Crystal record: Mg4Pd2SnGe (P-6m2)

This crystal was derived from Mg4Rh2SnGe (P-6m2) by replacing Rh by Pd.

How was it computed?
r2SCAN: meta-GGA DFT (our DFT code), gave the structure
PBEsol: plane-wave DFT (our DFT code), relaxed for itself
PET-MAD-S 1.6: machine-learned potential, relaxed for itself

Computing times, on virtual CPUs of a shared AMD EPYC server
Method | k-points | One run
r2SCAN (our DFT code) | 10×10×4 | 74 s on 1 CPU
r2SCAN (VASP) | 10×10×4 | not given
PBEsol (our DFT code) | 10×10×4 | 35 s on 1 CPU
LAK (VASP) | 10×10×4 | not given
OFR2 (VASP) | 10×10×4 | not given
HSE06 (our DFT code) | 8×8×3 | 69 s on 4 CPUs
HSE12 (our DFT code) | 8×8×3 | 67 s on 4 CPUs
PET-MAD-S 1.6 | n/a | under 1 s on 1 CPU
One run is the wall time to compute the 8-atom cell from scratch, at fixed geometry with those k-points, plus any analysis of its bands, orbitals and charges, which differs between methods.

The density of states is a broadened average over interpolated bands, and can be 20% or more from the value at the Fermi level itself.

Where are the atoms?
The crystal is hexagonal (P-6m2). Its primitive cell in POSCAR format:
Mg4Pd2SnGe
1.0
4.5112 0 0
-2.2556 3.9068 0
0 0 8.5456
Mg Ge Pd Sn
4 1 2 1
Direct
0 0 0.3334
0 0 0.6666
0.3333 0.6667 0.1734
0.3333 0.6667 0.8266
0.6667 0.3333 0.5
0 0 0
0.3333 0.6667 0.5
0.6667 0.3333 0

What is known of its stability?
At 0 K, PBEsol finds an imaginary vibration in a supercell of 256 atoms, which may only come from too few k-points.

What does the calculation predict?
Property | r2SCAN | PBEsol | PET-MAD-S 1.6
Formation energy (eV/atom) | −0.426 | −0.452 | −0.431
Volume per atom (Å³) | 18.83 | 18.62 | 18.98
Bulk modulus (GPa) | n/a | 81 | 74
Density of states at E_F (states/eV per atom) | 0.23 | 0.25 | n/a
Shear modulus (GPa) | n/a | 38 | 35
Debye temperature from elasticity (K) | n/a | 328 | 313
Highest phonon at Γ (cm⁻¹) | n/a | 303 | 306

It has no band gap in r2SCAN. It has none in HSE06 or HSE12 either.